Computed properties of Nb2Au (I4/mcm)

Nb2Au was built from Zr2Au (I4/mcm) by replacing Zr by Nb.

Method
r2SCAN: meta-GGA DFT (our DFT code), gave the structure
PBEsol: plane-wave DFT (our DFT code), relaxed for itself

Computing times, on virtual CPUs of a shared AMD EPYC server
Method | k-points | One run
r2SCAN (our DFT code) | 9×9×9 | 48 s on 1 CPU
PBEsol (our DFT code) | 9×9×9 | 39 s on 1 CPU
mTASK (VASP) | 9×9×9 | not given
r2SCAN+SOC (our DFT code) | 9×9×9 | 94 s on 4 CPUs
HSE06 (our DFT code) | 7×7×7 | 38 s on 6 CPUs
PBEsol+DMFT (w2dynamics) | 10×10×10 | not given
One run is the wall time to compute the 6-atom cell from scratch, at fixed geometry with those k-points, plus any analysis of its bands, orbitals and charges, which differs between methods. DMFT's k-points and times are for primitive cells, which can have fewer atoms, and one run covers its bands and all the iterations of its loop.

The plasma energy is the unscreened one, from the bands' slopes on the Fermi surface, which was sampled on a fine grid of its own, and not on the k-mesh. It is not the plasmon's energy, which is shifted by transitions between bands. Among metals that have been measured, Drude fits to optical data mostly come within 10% of such values for simple and noble metals. They are up to about 40% lower for transition metals and their compounds, and lower still for strongly correlated ones. The mean over directions is a root mean square. Spin-orbit coupling can matter with Au: in tests on metals with 5d elements, it lowered the plasma energy by 5% typically and 17% at most. The product ρλ of resistivity and mean free path follows from the Fermi surface alone, which was sampled on a fine grid of its own, and not on the k-mesh. It assumes one mean free path λ for all electrons, and gives neither ρ nor λ by itself. The smaller it is, the less resistivity a thin film's or wire's surfaces add. As a guide to real films it is rough: among metals that have been measured, fits to resistivity against thickness match it for some, and are larger for most, at times tenfold. The mean over directions is a harmonic one. Spin-orbit coupling can matter with Au: in tests on W and Pt, it raised ρλ by 10 to 25%.

Structure
The crystal is tetragonal (I4/mcm). Its primitive cell in POSCAR format:
Nb2Au
1.0
-3.2481 3.2481 2.6102
3.2481 -3.2481 2.6102
3.2481 3.2481 -2.6102
Nb Au
4 2
Direct
0.1454 0.6454 0.7907
0.8546 0.3546 0.2093
0.6454 0.8546 0.5
0.3546 0.1454 0.5
0.75 0.75 0
0.25 0.25 0

Stability
At 0 K, PBEsol finds an imaginary vibration in a supercell of 48 atoms, which may only come from too few k-points. In r2SCAN it is unstable against its elements.

Properties
Method | Formation energy (eV/atom) | Volume per atom (Å³) | Drude plasma energy (mean over directions), in eV | Resistivity times mean free path, ρλ (mean over directions), in 10⁻¹⁶ Ω m²
r2SCAN | 0.066 | 18.36 | 3.78 | 13.3
PBEsol | 0.065 | 17.94 | 3.62 | 13.7

It has no band gap in r2SCAN, and the states at the Fermi level are mainly Nb d. It has none in HSE06 either. Dynamical mean-field theory (PBEsol+DMFT in w2dynamics; U = 3 eV and J = 0.48 eV on Nb d) describes the paramagnet at 600 K. Such results depend on U and J. The paramagnet is a Fermi liquid. It has a mass enhancement of 1.1 and no large unscreened d moment.